Relaxed structures: ZrPtSe4

In ZrPtSe4, every Pt atom was replaced by Sn or W. Each began in the structure of ZrPtSe4, and the atoms and the lattice relaxed within its symmetry.

ZrSnSe4 (P2/m), held on the lattice of ZrPtSe4, relaxed in PBE+D3(BJ) (VASP):
{"group": "P2/m", "cell": {"a": 5.892, "b": 3.756, "c": 6.03, "beta": 93.12}, "sites": [["Se", "2m", 0.2813, 0, 0.6738], ["Se", "2n", 0.2849, 0.5, 0.1609], ["Sn", "1f", 0, 0.5, 0.5], ["Zr", "1a", 0, 0, 0]]}
